Relaxed structures: CdSnP2

In CdSnP2, one Cd atom in 7 was replaced by Ag, In or Sb. All runs used one cell of 28 atoms, in which the atoms and the lattice relaxed.

Ag substituting for Cd in CdSnP2 (R3m), 1 in 7, relaxed in PBEsol (VASP):
{"group": "R3", "cell": {"a": 10.94, "c": 20.274}, "sites": [["Ag", "3a", 0, 0, 0.0033], ["Cd", "9b", 0.048, 0.8083, 0.6742], ["Cd", "9b", 0.1449, 0.4258, 0.0074], ["P", "3a", 0, 0, 0.3727], ["P", "3a", 0, 0, 0.8816], ["P", "9b", 0.0444, 0.8162, 0.0376], ["P", "9b", 0.0481, 0.8094, 0.5447], ["P", "9b", 0.1419, 0.427, 0.3724], ["P", "9b", 0.1434, 0.4288, 0.8778], ["Sn", "3a", 0, 0, 0.4938], ["Sn", "9b", 0.0477, 0.8098, 0.1584], ["Sn", "9b", 0.1442, 0.4309, 0.4936]]}

In substituting for Cd in CdSnP2 (R3m), 1 in 7, relaxed in PBEsol (VASP):
{"group": "R3", "cell": {"a": 11.085, "c": 20.123}, "sites": [["Cd", "9b", 0.0456, 0.2374, 0.659], ["Cd", "9b", 0.1461, 0.7171, 0.9931], ["In", "3a", 0, 0, 0.9924], ["P", "3a", 0, 0, 0.1234], ["P", "3a", 0, 0, 0.6291], ["P", "9b", 0.047, 0.2383, 0.7892], ["P", "9b", 0.0502, 0.2382, 0.2948], ["P", "9b", 0.1422, 0.7144, 0.6284], ["P", "9b", 0.1426, 0.7129, 0.1233], ["Sn", "3a", 0, 0, 0.5073], ["Sn", "9b", 0.049, 0.2407, 0.173], ["Sn", "9b", 0.1434, 0.7135, 0.5052]]}

Sb substituting for Cd in CdSnP2 (R3m), 1 in 7, relaxed in PBEsol (VASP):
{"group": "R3", "cell": {"a": 10.976, "c": 20.812}, "sites": [["Cd", "9b", 0.0575, 0.242, 0.6617], ["Cd", "9b", 0.1524, 0.7251, 0.9954], ["P", "3a", 0, 0, 0.1355], ["P", "3a", 0, 0, 0.6267], ["P", "9b", 0.0529, 0.2474, 0.7886], ["P", "9b", 0.0594, 0.2482, 0.2991], ["P", "9b", 0.1406, 0.7089, 0.6175], ["P", "9b", 0.1476, 0.7215, 0.1226], ["Sb", "3a", 0, 0, 0.9896], ["Sn", "3a", 0, 0, 0.5069], ["Sn", "9b", 0.0498, 0.2379, 0.1809], ["Sn", "9b", 0.1438, 0.7164, 0.4981]]}
